Relaxed structures from a DFT study of interstitial W in ZrSiO4 (I41/amd)

They can include metastable forms and reference structures, such as a clean host or a free molecule. Learned potentials proposed many of the starting structures, and made any amorphous part.

A periodic cell (O64Si16WZr16, charge +5, net moment 1 μB), relaxed in DD-RSH-CAM:
97
Lattice="6.6226 -6.6226 5.988 6.6226 6.6226 5.988 -6.6226 -6.6226 5.988" pbc="T T T"
O 1.239 -1.861 2.59
O -1.195 -1.834 2.661
Si 0.111 -1.858 3.698
Zr 3.367 1.548 3.861
O 3.287 -2.901 4.177
O 3.275 -0.501 4.156
O -0.119 -0.312 4.261
O 0.069 -2.844 4.916
Si 3.274 -1.699 5.239
Zr 0.016 -5.013 5.257
O -4.558 -5.142 5.616
O 2.131 -5.034 5.699
O -2.118 -4.911 5.703
O 4.573 -4.886 5.666
O 2.095 1.58 5.674
O 4.514 1.562 5.688
O 4.492 -1.696 6.299
O 2.064 -1.629 6.305
Zr 6.548 -1.62 6.574
Zr 6.687 4.747 6.62
Si -3.365 -5.07 6.686
Si 3.359 -4.903 6.728
Zr 0.046 -1.755 6.846
Si 3.29 1.565 6.751
O 6.857 -3.703 7.035
O -0.023 -6.208 7.131
O 6.583 2.755 7.129
O 6.425 -6.364 7.239
O 0.012 -3.8 7.199
O 6.659 0.363 7.192
O 3.61 -6.18 7.782
O 3.231 -3.758 7.846
O 3.322 0.392 7.835
O 3.286 2.783 7.815
O -3.311 -6.151 7.862
Zr 3.193 -8.477 8.152
Zr -3.284 -8.31 8.225
Si -0.027 -5.029 8.238
Si 7.913 -3.679 8.205
Zr 3.324 -1.652 8.237
Si 6.621 1.584 8.259
O -1.212 -8.303 8.611
O 1.208 -8.249 8.619
W 5.404 -6.429 8.649
O 5.435 -1.674 8.6
O 7.836 -2.079 8.706
O -1.172 -1.692 8.662
O 1.227 -1.673 8.669
O 1.177 -5.081 9.322
O -1.24 -4.976 9.306
O 7.828 1.649 9.334
O 5.418 1.651 9.338
O 7.888 -4.729 9.379
O 5.228 -4.805 9.462
Si -0.016 -8.302 9.673
Si 0.033 -1.682 9.747
Si 6.537 -1.694 9.747
Zr 3.31 1.622 9.732
Zr 9.934 1.662 9.758
Zr 3.147 -4.796 9.879
O 3.258 -9.473 10.138
O 3.595 -7.046 10.056
O 10.001 -2.912 10.083
O 9.949 -0.491 10.131
O 3.375 -0.429 10.142
O 3.283 -2.81 10.18
O -0.006 -9.505 10.733
O 6.679 -0.459 10.744
O -0.059 -7.095 10.76
O 0.051 -2.939 10.772
O -0.002 -0.504 10.836
O 6.512 -2.858 10.853
Zr 0.003 -11.597 11.126
Si 3.375 -8.246 11.197
Zr -0.033 -5.034 11.234
Si 9.96 -1.725 11.19
Si 3.327 -1.595 11.241
Zr 6.597 -4.874 11.272
O 2.064 -4.954 11.696
O 4.485 -4.945 11.713
O 4.574 -8.29 12.307
O 2.147 -8.139 12.259
O 11.143 -1.764 12.301
O 8.728 -1.735 12.264
O 2.111 -1.625 12.295
O 4.525 -1.618 12.311
Zr 6.599 -1.662 12.714
Si 3.289 -4.946 12.773
O 6.604 -6.225 13.054
O 6.638 -3.79 13.14
O 2.876 -10.367 13.67
O 3.281 -6.162 13.84
O 3.298 -3.753 13.839
Zr 3.457 -8.141 14.201
Si 6.615 -5.037 14.179
O 5.414 -5.042 15.268
O 7.821 -5.027 15.262

A periodic cell (O64Si16WZr16, charge +4, net moment 2 μB), relaxed in DD-RSH-CAM:
97
Lattice="6.6226 -6.6226 5.988 6.6226 6.6226 5.988 -6.6226 -6.6226 5.988" pbc="T T T"
W 1.641 0.1 1.488
O -1.232 -1.746 2.634
O 1.198 -1.486 2.643
Si -0.062 -1.637 3.742
Zr 3.452 1.686 3.797
O 3.341 -0.483 4.118
O 3.344 -2.9 4.188
O 0.045 -2.86 4.773
O -0.052 -0.411 4.788
Zr 0.026 -4.978 5.199
Si 3.306 -1.656 5.25
O -2.098 -4.873 5.525
O 4.455 -5.003 5.631
O 2.088 1.624 5.555
O 4.515 1.659 5.645
O 2.069 -4.995 5.661
O -4.58 -5.194 6.097
O 2.088 -1.658 6.303
O 4.513 -1.646 6.316
Zr 6.342 4.756 6.606
Si 3.266 -4.985 6.746
Si -3.071 -4.868 6.745
Zr -0.011 -1.68 6.734
Zr 6.608 -1.646 6.748
Si 3.263 1.638 6.681
O -0.039 -6.189 7.134
O -0.022 -3.776 7.137
O 6.436 -3.753 7.097
O 6.63 0.421 7.128
O 6.653 2.823 7.124
O 6.302 -6.193 7.2
O -3.019 -6.194 7.753
O 3.323 -6.189 7.82
O 3.305 -3.776 7.816
O 3.274 0.441 7.769
O 3.264 2.845 7.761
O -3.152 -3.754 7.857
Zr 3.263 -8.277 8.25
Si 0.018 -4.984 8.208
Si 6.355 -4.868 8.209
Zr 3.295 -1.68 8.219
Si 6.635 1.612 8.204
Zr -3.059 -8.49 8.348
O 1.239 -8.273 8.645
O 7.804 -1.71 8.633
O -1.23 -1.646 8.637
O -1.126 -8.34 8.674
O 1.196 -1.659 8.651
O 5.385 -1.689 8.663
O 7.864 -5.194 8.856
O 5.413 1.642 9.24
O -1.171 -5.004 9.323
O 1.214 -4.994 9.293
O 7.821 1.63 9.298
O 5.381 -4.872 9.429
Zr 3.371 1.649 9.58
Si -0.023 -1.656 9.704
Si 6.605 -1.692 9.725
Zr 9.878 1.585 9.744
Si 0.082 -8.305 9.751
Zr 3.258 -4.978 9.754
O 3.247 -9.537 10.144
O 3.312 -7.097 10.147
O 9.867 -2.897 10.139
O 9.882 -0.475 10.135
O 3.239 -2.86 10.181
O 3.336 -0.411 10.165
O 0.039 -9.519 10.802
O 0.025 -7.097 10.807
O -0.061 -2.9 10.766
O 6.659 -2.915 10.798
O -0.057 -0.483 10.836
O 6.594 -0.475 10.795
Zr -0.169 -11.559 11.157
Si 3.301 -8.314 11.217
Zr 0.029 -5.038 11.198
Si 9.824 -1.682 11.191
Si 3.346 -1.637 11.212
Zr 6.535 -4.974 11.362
O 2.085 -4.993 11.644
O 4.493 -4.981 11.702
O 2.102 -8.332 12.308
O 4.521 -8.311 12.278
O 4.516 -1.747 12.32
O 11.032 -1.717 12.268
O 8.667 -1.65 12.296
O 2.086 -1.487 12.311
Si 3.271 -5.011 12.737
Zr 6.643 -1.654 12.692
O 6.632 -6.181 13.173
O 6.642 -3.778 13.181
O 3.276 -6.202 13.813
O 3.253 -3.8 13.818
Zr 3.298 -8.269 14.194
Si 6.643 -4.985 14.261
O 5.391 -4.963 15.297
O 7.818 -4.999 15.387

A periodic cell (O64Si16WZr16, charge +3, net moment 3 μB), relaxed in DD-RSH-CAM:
97
Lattice="6.6226 -6.6226 5.988 6.6226 6.6226 5.988 -6.6226 -6.6226 5.988" pbc="T T T"
W 1.648 0.09 1.493
O -1.235 -1.745 2.652
O 1.188 -1.565 2.656
Si -0.052 -1.647 3.75
Zr 3.419 1.69 3.786
O 3.332 -0.47 4.115
O 3.34 -2.893 4.185
O 0.036 -2.861 4.798
O -0.048 -0.416 4.793
Zr 0.031 -4.972 5.21
Si 3.308 -1.648 5.241
O -2.082 -4.85 5.537
O 4.473 -4.99 5.636
O 2.091 1.631 5.58
O 4.514 1.657 5.648
O 2.084 -4.989 5.662
O -4.568 -5.09 6.009
O 2.091 -1.649 6.301
O 4.515 -1.635 6.312
Zr 6.4 4.772 6.64
Si 3.283 -4.978 6.746
Si -3.11 -4.836 6.725
Zr -0.005 -1.669 6.744
Zr 6.612 -1.643 6.739
Si 3.275 1.644 6.696
O -0.029 -6.181 7.138
O -0.011 -3.766 7.148
O 6.449 -3.731 7.105
O 6.631 0.421 7.136
O 6.646 2.813 7.13
O 6.303 -6.159 7.228
O -3.006 -6.159 7.734
O 3.325 -6.181 7.824
O 3.307 -3.767 7.813
O 3.282 0.445 7.782
O 3.271 2.85 7.777
O -3.153 -3.73 7.857
Zr 3.275 -8.277 8.245
Si 0.013 -4.977 8.216
Si 6.406 -4.836 8.237
Zr 3.301 -1.671 8.217
Si 6.634 1.61 8.216
Zr -3.105 -8.474 8.322
O 1.235 -8.265 8.649
O 7.814 -1.69 8.638
O -1.219 -1.636 8.649
O -1.14 -8.328 8.667
O 5.394 -1.678 8.665
O 1.204 -1.649 8.661
O 7.865 -5.09 8.953
O -1.177 -4.99 9.326
O 1.212 -4.988 9.3
O 5.413 1.64 9.255
O 7.828 1.632 9.303
O 5.378 -4.849 9.425
Zr 3.358 1.652 9.616
Si 0.064 -8.296 9.744
Si 6.614 -1.679 9.727
Si -0.013 -1.647 9.721
Zr 9.902 1.601 9.748
Zr 3.267 -4.971 9.751
O 3.316 -7.089 10.149
O 9.898 -0.465 10.147
O 3.251 -9.521 10.151
O 3.259 -2.861 10.164
O 9.881 -2.886 10.151
O 3.344 -0.416 10.169
O 0.037 -9.509 10.799
O 0.02 -7.087 10.803
O -0.044 -2.893 10.776
O 6.668 -2.899 10.799
O -0.036 -0.47 10.846
O 6.602 -0.466 10.801
Zr -0.123 -11.556 11.177
Si 3.304 -8.301 11.224
Zr 0.016 -5.021 11.202
Si 9.854 -1.674 11.206
Si 3.348 -1.647 11.212
Zr 6.56 -4.971 11.333
O 2.09 -4.991 11.647
O 4.505 -4.982 11.695
O 2.105 -8.313 12.312
O 4.524 -8.3 12.286
O 4.531 -1.745 12.31
O 11.059 -1.705 12.283
O 2.108 -1.565 12.306
O 8.683 -1.642 12.302
Si 3.285 -5.012 12.734
Zr 6.644 -1.654 12.703
O 6.636 -6.177 13.168
O 6.648 -3.772 13.173
O 3.287 -6.202 13.814
O 3.272 -3.81 13.82
Zr 3.307 -8.264 14.212
Si 6.644 -4.978 14.254
O 5.405 -4.964 15.302
O 7.827 -4.991 15.371

A periodic cell (O64Si16WZr16, charge +2, net moment 2 μB), relaxed in DD-RSH-CAM:
97
Lattice="6.6226 -6.6226 5.988 6.6226 6.6226 5.988 -6.6226 -6.6226 5.988" pbc="T T T"
W 1.648 0.084 1.493
O -1.238 -1.736 2.675
O 1.205 -1.621 2.684
Si -0.041 -1.661 3.754
Zr 3.409 1.681 3.773
O 3.326 -0.453 4.138
O 3.336 -2.886 4.187
O 0.026 -2.869 4.814
O -0.036 -0.425 4.798
Zr 0.027 -4.977 5.215
Si 3.307 -1.649 5.239
O -2.077 -4.857 5.549
O 4.473 -4.978 5.628
O 2.089 1.639 5.587
O 4.508 1.657 5.647
O 2.082 -4.984 5.66
O -4.553 -5.097 5.987
O 2.093 -1.65 6.306
O 4.513 -1.638 6.314
Si 3.284 -4.976 6.738
Si -3.111 -4.865 6.74
Zr -0.006 -1.673 6.743
Zr 6.614 -1.643 6.734
Si 3.275 1.646 6.7
Zr 6.469 4.84 6.672
O -0.019 -6.177 7.142
O 6.468 -3.737 7.106
O 6.63 0.42 7.14
O 6.636 2.815 7.126
O 6.256 -6.175 7.221
O -0.011 -3.765 7.158
O -2.961 -6.175 7.741
O 3.315 -6.177 7.82
O 3.306 -3.764 7.803
O 3.283 0.445 7.785
O 3.272 2.847 7.785
O -3.172 -3.737 7.856
Zr 3.287 -8.277 8.235
Si 0.011 -4.976 8.223
Si 6.407 -4.864 8.223
Zr 3.303 -1.672 8.219
Si 6.63 1.62 8.212
Zr -3.174 -8.406 8.291
O 7.815 -1.689 8.64
O -1.217 -1.638 8.648
O -1.147 -8.317 8.654
O 1.237 -8.27 8.651
O 1.203 -1.65 8.655
O 5.396 -1.677 8.662
O 7.849 -5.097 8.975
O -1.177 -4.978 9.334
O 1.214 -4.984 9.302
O 5.41 1.639 9.257
O 7.822 1.636 9.304
O 5.373 -4.856 9.412
Zr 3.354 1.648 9.637
Si 0.048 -8.29 9.734
Zr 3.268 -4.977 9.747
Si 6.614 -1.681 9.727
Si -0.011 -1.649 9.722
Zr 9.902 1.624 9.737
O 3.27 -2.869 10.148
O 9.903 -0.461 10.146
O 3.255 -9.527 10.155
O 3.315 -7.089 10.152
O 9.89 -2.881 10.154
O 3.332 -0.425 10.164
O 0.028 -9.504 10.797
O 0.016 -7.084 10.804
O -0.04 -2.886 10.775
O 6.663 -2.904 10.795
O -0.03 -0.453 10.823
O 6.603 -0.467 10.798
Zr -0.113 -11.564 11.189
Si 3.304 -8.303 11.223
Zr 0.016 -4.999 11.214
Si 3.337 -1.661 11.208
Si 9.87 -1.667 11.216
Zr 6.566 -4.975 11.312
O 2.097 -4.987 11.645
O 4.508 -4.985 11.693
O 2.104 -8.311 12.31
O 4.522 -8.299 12.288
O 4.534 -1.737 12.287
O 11.065 -1.694 12.295
O 2.091 -1.622 12.278
O 8.681 -1.647 12.299
Si 3.288 -5.003 12.738
Zr 6.632 -1.654 12.714
O 6.635 -6.177 13.165
O 6.646 -3.776 13.165
O 3.289 -6.203 13.81
O 3.282 -3.809 13.823
Zr 3.304 -8.266 14.217
Si 6.644 -4.977 14.25
O 5.411 -4.965 15.302
O 7.83 -4.983 15.363

A periodic cell (O64Si16WZr16, charge +1, net moment 1 μB), relaxed in DD-RSH-CAM:
97
Lattice="6.6226 -6.6226 5.988 6.6226 6.6226 5.988 -6.6226 -6.6226 5.988" pbc="T T T"
W 1.647 0.093 1.492
O -1.266 -1.745 2.69
O 1.172 -1.619 2.682
Zr 3.374 1.649 3.732
Si -0.061 -1.66 3.752
O 3.322 -2.887 4.2
O 3.349 -0.453 4.167
O 0.026 -2.866 4.817
O -0.051 -0.428 4.804
Zr 0.035 -4.978 5.206
Si 3.311 -1.658 5.251
O -2.058 -4.835 5.531
O 4.48 -4.971 5.633
O 2.082 1.629 5.593
O 4.502 1.652 5.638
O 2.088 -4.984 5.659
O -4.525 -5.073 5.921
O 4.515 -1.653 6.327
O 2.094 -1.646 6.312
Si 3.29 -4.976 6.739
Si -3.104 -4.877 6.715
Zr -0.009 -1.672 6.736
Zr 6.617 -1.651 6.733
Si 3.276 1.641 6.694
Zr 6.512 4.889 6.665
O -0.004 -6.174 7.139
O 6.489 -3.746 7.125
O 6.628 0.416 7.142
O 6.648 2.815 7.117
O -0.006 -3.764 7.157
O 6.193 -6.174 7.273
O -2.898 -6.174 7.69
O 3.3 -6.174 7.823
O 3.302 -3.763 7.804
O -3.193 -3.745 7.837
O 3.288 0.441 7.783
O 3.267 2.842 7.78
Zr 3.293 -8.278 8.221
Si 0.006 -4.976 8.223
Si 6.4 -4.877 8.247
Zr 3.305 -1.672 8.226
Si 6.635 1.628 8.204
Zr -3.216 -8.356 8.298
O -1.219 -1.654 8.634
O 7.816 -1.687 8.641
O 1.202 -1.647 8.65
O -1.145 -8.308 8.656
O 1.239 -8.278 8.658
O 5.4 -1.681 8.667
O 7.822 -5.073 9.04
O 5.413 1.644 9.248
O -1.184 -4.971 9.329
O 1.208 -4.984 9.303
O 7.823 1.634 9.304
O 5.354 -4.834 9.431
Zr 3.35 1.652 9.643
Si 0.043 -8.299 9.738
Si -0.016 -1.659 9.711
Si 6.619 -1.68 9.731
Zr 9.917 1.635 9.734
Zr 3.261 -4.978 9.756
O 3.27 -2.866 10.145
O 9.89 -2.888 10.143
O 9.904 -0.467 10.14
O 3.249 -9.523 10.151
O 3.31 -7.084 10.155
O 3.347 -0.428 10.158
O 0.028 -9.511 10.807
O 0.015 -7.09 10.81
O -0.027 -2.887 10.762
O 6.67 -2.9 10.799
O -0.053 -0.454 10.795
O 6.608 -0.461 10.794
Zr -0.078 -11.597 11.23
Si 3.3 -8.302 11.219
Zr 0.001 -4.988 11.217
Si 3.357 -1.66 11.21
Si 9.875 -1.675 11.212
Zr 6.569 -4.97 11.306
O 2.095 -4.989 11.646
O 4.506 -4.98 11.702
O 2.103 -8.31 12.309
O 4.519 -8.303 12.283
O 4.561 -1.745 12.272
O 8.679 -1.654 12.293
O 11.063 -1.685 12.294
O 2.124 -1.62 12.28
Si 3.283 -4.995 12.746
Zr 6.626 -1.656 12.729
O 6.63 -6.181 13.167
O 6.651 -3.781 13.17
O 3.291 -6.206 13.808
O 3.27 -3.808 13.832
Zr 3.301 -8.274 14.217
Si 6.642 -4.981 14.256
O 5.417 -4.971 15.312
O 7.837 -4.994 15.358

A periodic cell (O64Si16WZr16), relaxed in DD-RSH-CAM:
97
Lattice="6.6226 -6.6226 5.988 6.6226 6.6226 5.988 -6.6226 -6.6226 5.988" pbc="T T T"
O -1.267 -1.751 2.704
O 1.172 -1.592 2.695
Zr 3.351 1.646 3.73
Si -0.056 -1.657 3.756
O 3.298 -2.878 4.183
O 3.336 -0.442 4.161
O 0.032 -2.865 4.822
O -0.06 -0.429 4.811
Zr 0.051 -4.981 5.203
Si 3.304 -1.654 5.235
O 4.491 -4.966 5.635
O -2.014 -4.842 5.562
O 2.086 1.63 5.612
O 4.502 1.65 5.644
O 2.099 -4.987 5.661
O -4.436 -4.961 5.795
O 4.507 -1.654 6.316
O 2.093 -1.641 6.307
Si 3.305 -4.977 6.736
Si -3.101 -4.859 6.718
Zr -0.01 -1.674 6.732
Zr 6.614 -1.667 6.716
Si 3.283 1.643 6.708
Zr 6.544 4.914 6.683
O 0.003 -6.185 7.145
O 6.493 -3.738 7.147
O 6.625 0.41 7.145
O 6.658 2.81 7.123
O 0.01 -3.77 7.16
O 6.142 -6.178 7.317
W -5 -6.456 7.42
O -2.905 -6.162 7.699
O 3.296 -6.173 7.825
O 3.302 -3.761 7.801
O -3.192 -3.733 7.846
O 3.297 0.439 7.787
O 3.268 2.844 7.791
Zr -3.266 -8.335 8.248
Zr 3.296 -8.281 8.222
Si 0.005 -4.984 8.225
Zr 3.304 -1.667 8.218
Si 6.639 1.624 8.209
Si 6.417 -4.871 8.267
O -1.225 -1.689 8.617
O 1.197 -1.658 8.649
O 7.815 -1.687 8.645
O -1.165 -8.321 8.654
O 1.227 -8.291 8.659
O 5.398 -1.679 8.663
O 7.795 -5.02 9.131
O -1.188 -4.975 9.325
O 1.206 -4.993 9.305
O 5.418 1.642 9.257
O 7.833 1.627 9.304
O 5.343 -4.828 9.433
Si 0.025 -8.324 9.741
Si -0.03 -1.693 9.703
Si 6.614 -1.677 9.729
Zr 9.951 1.647 9.739
Zr 3.337 1.657 9.678
Zr 3.262 -4.977 9.752
O 3.263 -9.508 10.147
O 3.282 -2.868 10.127
O 9.907 -0.467 10.142
O 3.354 -0.428 10.145
O 3.306 -7.078 10.157
O 9.891 -2.887 10.154
O 0.035 -9.525 10.82
O 0.002 -7.099 10.803
O -0.023 -2.915 10.755
O 6.656 -2.889 10.808
O -0.117 -0.487 10.765
O 6.609 -0.461 10.794
Si 3.299 -8.295 11.22
Zr -0.003 -4.992 11.223
Si 3.35 -1.66 11.191
Si 9.88 -1.672 11.22
Zr 0.003 -11.684 11.303
Zr 6.583 -4.972 11.29
O 2.098 -4.993 11.643
O 4.508 -4.979 11.698
O 2.111 -1.63 12.232
O 2.104 -8.298 12.311
O 4.518 -8.301 12.28
O 4.549 -1.733 12.264
O 8.676 -1.653 12.294
O 11.06 -1.684 12.308
Si 3.287 -4.993 12.742
Zr 6.617 -1.666 12.739
O 6.629 -6.19 13.162
O 6.653 -3.79 13.171
O 3.296 -6.205 13.804
O 3.271 -3.801 13.821
Zr 3.295 -8.271 14.223
Si 6.637 -4.995 14.261
O 5.409 -4.994 15.301
O 7.844 -5.025 15.343

A periodic cell (O64Si16WZr16, charge -1, net moment 1 μB), relaxed in DD-RSH-CAM:
97
Lattice="6.6226 -6.6226 5.988 6.6226 6.6226 5.988 -6.6226 -6.6226 5.988" pbc="T T T"
W 1.699 0.167 1.579
O -1.192 -1.683 2.645
O 1.23 -1.75 2.727
Zr 3.398 1.578 3.664
Si -0.02 -1.695 3.753
O 3.351 -2.905 4.243
O 3.297 -0.49 4.274
O -0.029 -2.881 4.846
O -0.021 -0.456 4.796
Zr -0.056 -4.989 5.252
Si 3.306 -1.701 5.317
O -2.156 -4.978 5.622
O 2.068 1.627 5.618
O 4.511 1.639 5.642
O 2.068 -4.976 5.689
O 4.491 -4.961 5.658
O 2.082 -1.704 6.362
O 4.515 -1.661 6.381
Si -3.521 -4.866 6.558
Si 3.297 -4.952 6.742
Zr -0.014 -1.68 6.749
Zr 6.623 -1.642 6.727
Si 3.279 1.639 6.689
Zr 6.566 4.93 6.7
O 6.628 2.828 7.142
O 0.007 -6.197 7.182
O -0.023 -3.774 7.169
O 6.514 -3.704 7.173
O 6.625 0.429 7.166
O 6.226 -6.163 7.286
O 3.306 -6.154 7.829
O -3.269 -3.767 7.779
O 3.303 -3.745 7.835
O 3.296 0.439 7.771
O 3.291 2.863 7.756
O -2.86 -6.321 8.032
Zr 3.341 -8.235 8.208
Si 0 -4.979 8.24
Si 6.642 1.641 8.239
Si 6.409 -4.866 8.255
Zr 3.303 -1.633 8.276
Zr -3.178 -8.345 8.373
O 7.82 -1.676 8.637
O -1.108 -8.361 8.673
O 1.276 -8.29 8.686
O -1.214 -1.667 8.659
O 1.196 -1.652 8.665
O 5.402 -1.655 8.7
O 7.775 -5.074 9.137
O 1.214 -4.966 9.31
O 7.832 1.639 9.326
O 5.425 1.66 9.294
O -1.155 -4.921 9.366
O 5.341 -4.82 9.422
Si -0.009 -1.657 9.736
Si 6.633 -1.671 9.74
Zr 3.314 1.754 9.655
Si 0.071 -8.307 9.761
Zr 3.258 -4.928 9.776
Zr 9.956 1.616 9.772
O 3.493 -9.35 10.026
O 9.92 -2.901 10.125
O 9.907 -0.483 10.145
O 3.32 -6.986 10.183
O 3.27 -2.818 10.197
O 3.299 -0.398 10.166
O -0.003 -9.483 10.848
O 0.018 -7.069 10.805
O 0.002 -2.877 10.797
O 6.679 -2.895 10.798
O -0.017 -0.461 10.822
O 6.631 -0.465 10.816
Si 3.342 -8.241 11.199
Zr -0.003 -4.971 11.242
Si 9.899 -1.699 11.204
Zr 0.143 -11.62 11.321
O 2.179 -10.938 11.285
Zr 6.594 -4.984 11.283
Si 3.351 -1.591 11.256
O 4.508 -4.966 11.702
O 2.092 -4.948 11.68
O 2.117 -8.278 12.265
O 4.53 -8.272 12.297
O 4.58 -1.694 12.288
O 8.701 -1.671 12.288
O 11.097 -1.683 12.282
O 2.144 -1.586 12.359
Zr 6.639 -1.675 12.74
Si 3.298 -4.992 12.766
O 6.582 -6.203 13.124
O 6.621 -3.795 13.146
O 3.28 -6.224 13.801
O 3.319 -3.804 13.849
Zr 3.307 -8.323 14.206
Si 6.589 -5.01 14.228
O 7.821 -5.054 15.244
O 5.382 -5.013 15.281

A periodic cell (O64Si16WZr16, charge -2), relaxed in DD-RSH-CAM:
97
Lattice="6.6226 -6.6226 5.988 6.6226 6.6226 5.988 -6.6226 -6.6226 5.988" pbc="T T T"
O 0.456 0.27 0.95
O -1.151 -1.645 2.628
O 1.285 -1.703 2.696
Si 0.05 -1.598 3.726
Zr 3.266 1.621 3.74
O 3.375 -2.897 4.174
O 3.337 -0.472 4.161
O -0.016 -2.829 4.79
O 0.004 -0.415 4.829
Zr -0.029 -4.937 5.207
Si 3.334 -1.676 5.238
O -4.455 -4.938 5.618
O 2.049 -4.843 5.554
O 4.537 1.625 5.649
O -2.079 -4.979 5.675
O 2.13 1.648 5.688
O 4.471 -5.05 5.774
O 4.523 -1.689 6.339
O 2.1 -1.649 6.272
Zr 6.749 4.88 6.622
Si -3.298 -4.993 6.74
Si 3.144 -4.865 6.708
Zr 0.011 -1.649 6.705
Si 3.353 1.631 6.741
Zr 6.631 -1.718 6.763
O 0.008 -6.167 7.147
O 0.011 -3.762 7.146
O 6.628 2.803 7.129
O 6.719 -3.763 7.204
O 6.589 0.376 7.181
W 5.013 -6.449 7.453
O 2.918 -6.171 7.671
O -3.297 -6.214 7.794
O -3.323 -3.789 7.813
O 3.178 -3.683 7.768
O 3.332 0.418 7.814
O 3.344 2.819 7.834
Zr -3.281 -8.316 8.221
Si 0.004 -4.969 8.244
Si 6.624 1.613 8.206
Zr 3.295 -8.304 8.283
Zr 3.326 -1.66 8.263
Si 6.394 -4.87 8.421
O -1.214 -1.724 8.619
O 1.215 -1.671 8.597
O -1.218 -8.305 8.679
O 1.176 -8.318 8.679
O 5.45 -1.661 8.705
O 7.863 -1.655 8.679
O -1.239 -4.989 9.279
O 1.191 -4.994 9.327
O 7.84 1.644 9.262
O 5.423 1.66 9.301
O 7.79 -4.991 9.36
Zr 3.592 -5.084 9.538
O 5.532 -4.249 9.688
Si 0.01 -1.716 9.666
Zr 3.322 1.643 9.725
Zr 9.935 1.627 9.691
Si -0.017 -8.335 9.762
Si 6.673 -1.63 9.772
O 3.338 -2.86 10.099
O 9.923 -2.891 10.135
O 3.333 -9.528 10.185
O 3.264 -7.114 10.165
O 9.929 -0.466 10.174
O 3.34 -0.449 10.173
O 0.053 -2.92 10.737
O 0.001 -0.497 10.694
O 0.002 -9.539 10.836
O -0.014 -7.124 10.826
O 6.647 -0.373 10.787
O 6.846 -2.728 10.955
Si 3.308 -8.306 11.24
Zr 0.058 -5.022 11.195
Si 3.396 -1.704 11.202
Si 9.942 -1.698 11.222
Zr 0.081 -11.687 11.324
Zr 6.645 -4.881 11.303
O 4.524 -5.084 11.695
O 2.034 -5.03 11.756
O 11.205 -1.737 12.224
O 2.111 -8.314 12.324
O 4.52 -8.294 12.305
O 2.216 -1.764 12.294
O 4.605 -1.681 12.278
O 8.777 -1.69 12.335
Si 3.296 -5.027 12.719
Zr 6.68 -1.623 12.764
O 6.627 -6.2 13.195
O 6.621 -3.774 13.204
O 3.311 -6.217 13.833
O 3.353 -3.809 13.807
Zr 3.313 -8.312 14.222
Si 6.615 -4.997 14.273
O 5.402 -5.006 15.336
O 7.846 -4.996 15.318

A periodic cell (O64Si16WZr16, charge -3, net moment 1 μB), relaxed in DD-RSH-CAM:
97
Lattice="6.6226 -6.6226 5.988 6.6226 6.6226 5.988 -6.6226 -6.6226 5.988" pbc="T T T"
W 1.646 0.105 1.493
O -1.183 -1.659 2.622
O 1.261 -1.77 2.715
Zr 3.207 1.576 3.622
Si 0.002 -1.636 3.718
O 3.345 -2.935 4.236
O 3.281 -0.514 4.284
O -0.036 -2.853 4.805
O 0.03 -0.444 4.812
Zr -0.095 -4.956 5.249
Si 3.309 -1.726 5.307
O -2.227 -4.972 5.613
O 4.478 -4.963 5.622
O 2.059 -4.981 5.69
O 2.082 1.549 5.736
O 4.54 1.603 5.673
O 2.092 -1.744 6.354
O 4.515 -1.695 6.374
Si -3.644 -4.855 6.549
Zr 6.511 4.867 6.595
Si 3.307 -4.977 6.722
Zr -0.013 -1.664 6.696
Si 3.33 1.597 6.724
Zr 6.614 -1.722 6.752
O 6.273 -6.374 6.896
O -0.048 -3.783 7.138
O 6.585 2.782 7.125
O -0.025 -6.191 7.169
O 6.564 -3.736 7.229
O 6.633 0.381 7.179
O -3.269 -3.737 7.735
O 3.321 -6.191 7.793
O 3.343 -3.783 7.824
O 3.35 0.402 7.812
O 3.317 2.837 7.78
O -2.979 -6.369 8.062
Zr 3.343 -8.268 8.2
Si -0.011 -4.977 8.24
Si 6.627 1.609 8.227
Zr 3.309 -1.664 8.264
Zr -3.216 -8.377 8.365
Si 6.94 -4.851 8.416
O -1.219 -1.697 8.587
O 1.204 -1.746 8.606
O -1.129 -8.356 8.676
O 1.265 -8.318 8.694
O 7.809 -1.662 8.694
O 5.393 -1.638 8.687
O -1.182 -4.964 9.339
O 1.238 -4.981 9.272
O 5.417 1.652 9.3
O 7.828 1.65 9.305
O 5.523 -4.969 9.351
Zr 3.392 -4.955 9.713
O 7.808 -4.259 9.687
Si -0.013 -1.727 9.654
Zr 9.944 1.604 9.747
Zr 3.291 1.728 9.678
Si 0.053 -8.333 9.764
Si 6.588 -1.629 9.765
O 3.496 -9.362 10.018
O 9.983 -2.882 10.101
O 9.897 -0.474 10.148
O 3.311 -7.008 10.152
O 3.331 -2.853 10.158
O 3.265 -0.444 10.15
O -0.049 -2.937 10.725
O 0.017 -0.515 10.675
O -0.064 -9.505 10.849
O 0.022 -7.097 10.802
O 6.607 -0.385 10.798
O 6.422 -2.739 10.932
Si 3.33 -8.251 11.185
Zr -0.025 -5.019 11.203
Si 9.866 -1.709 11.186
Si 3.293 -1.636 11.244
Zr 0.091 -11.671 11.343
O 2.113 -10.883 11.265
Zr 6.627 -4.895 11.273
O 2.09 -4.973 11.645
O 4.501 -4.972 11.651
O 2.035 -1.77 12.248
O 2.109 -8.284 12.257
O 4.525 -8.261 12.263
O 4.479 -1.658 12.34
O 8.653 -1.694 12.255
O 11.047 -1.734 12.274
Si 3.291 -5.014 12.723
Zr 6.576 -1.646 12.75
O 6.57 -6.221 13.138
O 6.602 -3.786 13.17
O 3.284 -6.242 13.771
O 3.332 -3.84 13.825
Zr 3.304 -8.344 14.198
Si 6.589 -5.026 14.226
O 7.836 -5.072 15.214
O 5.377 -5.02 15.275
